Relaxed structures: YLuAl2O6

A uniaxial stress strained YLuAl2O6 along [1-100]. Positive strain is tensile. The atoms and the rest of the lattice relaxed, so that the only stress is the imposed one.

YLuAl2O6 (P-3m1), unstable to distortion according to a learned potential, relaxed in r2SCAN (VASP):
{"group": "P-3m1", "cell": {"a": 3.414, "c": 11.436}, "sites": [["Al", "2d", "1/3", "2/3", 0.2484], ["Lu", "1a", 0, 0, 0], ["O", "2c", 0, 0, 0.2484], ["O", "2d", "1/3", "2/3", 0.0902], ["O", "2d", "1/3", "2/3", 0.4068], ["Y", "1b", 0, 0, 0.5]]}

YLuAl2O6 (P-3m1), unstable to distortion according to a learned potential, relaxed in revTPSS (VASP):
{"group": "P-3m1", "cell": {"a": 3.398, "c": 11.411}, "sites": [["Al", "2d", "1/3", "2/3", 0.248], ["Lu", "1a", 0, 0, 0], ["O", "2c", 0, 0, 0.2479], ["O", "2d", "1/3", "2/3", 0.0894], ["O", "2d", "1/3", "2/3", 0.4068], ["Y", "1b", 0, 0, 0.5]]}

YLuAl2O6 (P-3m1), -1% uniaxial strain along [1-100], relaxed in r2SCAN (VASP):
{"group": "C2/m", "cell": {"a": 5.854, "b": 3.422, "c": 11.481, "beta": 90.01}, "sites": [["Al", "4i", 0.1675, 0.5, 0.7516], ["Lu", "2a", 0, 0, 0], ["O", "4i", 0.0013, 0, 0.7516], ["O", "4i", 0.1653, 0.5, 0.5935], ["O", "4i", 0.1654, 0.5, 0.9095], ["Y", "2c", 0, 0, 0.5]]}

YLuAl2O6 (P-3m1), -1% uniaxial strain along [1-100], relaxed in PBEsol (VASP):
{"group": "C2/m", "cell": {"a": 5.841, "b": 3.415, "c": 11.471, "beta": 90.01}, "sites": [["Al", "4i", 0.1675, 0.5, 0.7514], ["Lu", "2a", 0, 0, 0], ["O", "4i", 0.0015, 0, 0.7514], ["O", "4i", 0.1653, 0.5, 0.5926], ["O", "4i", 0.1654, 0.5, 0.9102], ["Y", "2c", 0, 0, 0.5]]}

YLuAl2O6 (P-3m1), -1% uniaxial strain along [1-100], relaxed in revTPSS (VASP):
{"group": "C2/m", "cell": {"a": 5.827, "b": 3.408, "c": 11.454, "beta": 90.02}, "sites": [["Al", "4i", 0.1675, 0.5, 0.752], ["Lu", "2a", 0, 0, 0], ["O", "4i", 0.0016, 0, 0.7521], ["O", "4i", 0.1652, 0.5, 0.5935], ["O", "4i", 0.1653, 0.5, 0.9103], ["Y", "2c", 0, 0, 0.5]]}

YLuAl2O6 (P-3m1), +1% uniaxial strain along [1-100], relaxed in r2SCAN (VASP):
{"group": "C2/m", "cell": {"a": 5.972, "b": 3.406, "c": 11.391, "beta": 90.01}, "sites": [["Al", "4i", 0.1653, 0.5, 0.2484], ["Lu", "2a", 0, 0, 0], ["O", "4i", 0.0014, 0, 0.7517], ["O", "4i", 0.1678, 0.5, 0.0898], ["O", "4i", 0.1679, 0.5, 0.4071], ["Y", "2c", 0, 0, 0.5]]}

YLuAl2O6 (P-3m1), +1% uniaxial strain along [1-100], relaxed in PBEsol (VASP):
{"group": "C2/m", "cell": {"a": 5.959, "b": 3.399, "c": 11.379, "beta": 90.01}, "sites": [["Al", "4i", 0.1657, 0.5, 0.2485], ["Lu", "2a", 0, 0, 0], ["O", "4i", 0.0014, 0, 0.7515], ["O", "4i", 0.1678, 0.5, 0.0892], ["O", "4i", 0.1679, 0.5, 0.408], ["Y", "2c", 0, 0, 0.5]]}

YLuAl2O6 (P-3m1), +1% uniaxial strain along [1-100], relaxed in revTPSS (VASP):
{"group": "C2/m", "cell": {"a": 5.945, "b": 3.39, "c": 11.367, "beta": 90.02}, "sites": [["Al", "4i", 0.1657, 0.5, 0.2479], ["Lu", "2a", 0, 0, 0], ["O", "4i", 0.0014, 0, 0.7521], ["O", "4i", 0.1679, 0.5, 0.089], ["O", "4i", 0.168, 0.5, 0.4071], ["Y", "2c", 0, 0, 0.5]]}

YLuAl2O6 (P-3m1), +2% uniaxial strain along [1-100], relaxed in r2SCAN (VASP):
{"group": "C2/m", "cell": {"a": 6.031, "b": 3.399, "c": 11.344, "beta": 90.03}, "sites": [["Al", "4i", 0.1638, 0.5, 0.2484], ["Lu", "2a", 0, 0, 0], ["O", "4i", 0.0025, 0, 0.7517], ["O", "4i", 0.1688, 0.5, 0.0895], ["O", "4i", 0.1689, 0.5, 0.4074], ["Y", "2c", 0, 0, 0.5]]}

YLuAl2O6 (P-3m1), +2% uniaxial strain along [1-100], relaxed in PBEsol (VASP):
{"group": "C2/m", "cell": {"a": 6.018, "b": 3.392, "c": 11.33, "beta": 90.03}, "sites": [["Al", "4i", 0.1645, 0.5, 0.2485], ["Lu", "2a", 0, 0, 0], ["O", "4i", 0.0026, 0, 0.7515], ["O", "4i", 0.1688, 0.5, 0.0888], ["O", "4i", 0.169, 0.5, 0.4084], ["Y", "2c", 0, 0, 0.5]]}

YLuAl2O6 (P-3m1), +2% uniaxial strain along [1-100], relaxed in revTPSS (VASP):
{"group": "C2/m", "cell": {"a": 6.004, "b": 3.382, "c": 11.319, "beta": 90.03}, "sites": [["Al", "4i", 0.1646, 0.5, 0.2479], ["Lu", "2a", 0, 0, 0], ["O", "4i", 0.0027, 0, 0.7521], ["O", "4i", 0.169, 0.5, 0.0887], ["O", "4i", 0.1693, 0.5, 0.4074], ["Y", "2c", 0, 0, 0.5]]}

YLuAl2O6 (P-3m1), +2% uniaxial strain along [1-100], other dimensions held, relaxed in r2SCAN (VASP):
{"group": "C2/m", "cell": {"a": 6.031, "b": 3.414, "c": 11.436, "beta": 90.0}, "sites": [["Al", "4i", 0.1642, 0.5, 0.7516], ["Lu", "2a", 0, 0, 0], ["O", "4i", 0.0021, 0, 0.2483], ["O", "4i", 0.1683, 0.5, 0.9102], ["O", "4i", 0.1685, 0.5, 0.5928], ["Y", "2c", 0, 0, 0.5]]}

YLuAl2O6 (P-3m1), +2% uniaxial strain along [1-100], other dimensions held, relaxed in PBEsol (VASP):
{"group": "C2/m", "cell": {"a": 6.018, "b": 3.407, "c": 11.426, "beta": 90.0}, "sites": [["Al", "4i", 0.1648, 0.5, 0.7515], ["Lu", "2a", 0, 0, 0], ["O", "4i", 0.0021, 0, 0.2485], ["O", "4i", 0.1684, 0.5, 0.9109], ["O", "4i", 0.1686, 0.5, 0.5919], ["Y", "2c", 0, 0, 0.5]]}

YLuAl2O6 (P-3m1), +2% uniaxial strain along [1-100], other dimensions held, relaxed in revTPSS (VASP):
{"group": "C2/m", "cell": {"a": 6.004, "b": 3.398, "c": 11.412, "beta": 90.0}, "sites": [["Al", "4i", 0.165, 0.5, 0.7521], ["Lu", "2a", 0, 0, 0], ["O", "4i", 0.0021, 0, 0.2478], ["O", "4i", 0.1685, 0.5, 0.911], ["O", "4i", 0.1687, 0.5, 0.5929], ["Y", "2c", 0, 0, 0.5]]}
